Orthorhombic OsSnPb from first principles

This crystal was modelled from RuSn2 (I4/mcm) by replacing 50% of the Sn by Pb in an ordered pattern, then replacing Ru by Os.

Method
We optimised the atoms and lattice with plane-wave PBEsol in our DFT code, keeping the symmetry. We then ran PBEsol+SOC (VASP) on the result. For comparison we relaxed it with the hybrid HSE06 (our DFT code) and the machine-learned potential PET-OMat-S.

Computing times, on virtual CPUs of a shared AMD EPYC server
Method | k-points | One run
PBEsol (our DFT code) | 9×9×9 | 80 s on 1 CPU
PBEsol+SOC (VASP) | 9×9×9 | not given
v2-sregTM (VASP) | 9×9×9 | not given
r2SCAN (VASP) | 9×9×9 | not given
HSE06 (our DFT code) | 7×7×7 | 84 s on 6 CPUs
PET-OMat-S | n/a | under 1 s on 1 CPU
One run is the wall time to compute the 6-atom cell from scratch, at fixed geometry with those k-points, plus any analysis of its bands, orbitals and charges, which differs between methods.

A machine-learned potential finds that this structure, once disturbed, distorts and gains at least 15 meV per atom. HSE06 tends to make a metal's bands too wide and its moments too large, so a GGA is often nearer to measurement. The density of states is a broadened average over interpolated bands, and can be 20% or more from the value at the Fermi level itself.

Structure
The crystal is orthorhombic (Ima2). Its primitive cell in extended XYZ format, in Å:
6
Lattice="-3.2783 3.2899 2.8474 3.2783 -3.2899 2.8474 3.2783 3.2899 -2.8474" pbc="T T T"
Os 0.059 0 1.424
Os 0.059 0 4.271
Pb 1.018 4.297 0
Pb 1.018 2.282 2.847
Sn 2.201 -1.112 2.847
Sn 2.201 1.112 0

Properties
Method | Formation energy (eV/atom) | Volume per atom (Å³) | Density of states at E_F (states/eV per atom)
PBEsol | 0.363 | 20.47 | 0.88
HSE06 | 0.390 | 20.45 | 0.61
PBEsol+SOC | n/a | n/a | 0.79
PET-OMat-S | 0.381 | 21.35 | n/a

It has no band gap in PBEsol, and the states at the Fermi level are mainly Os d. It has none in HSE06 either.

Stability
At 0 K, PET-OMat-S finds it unstable, with imaginary vibration at the zone centre (down to 66i cm⁻¹). In PBEsol it is unstable against its elements.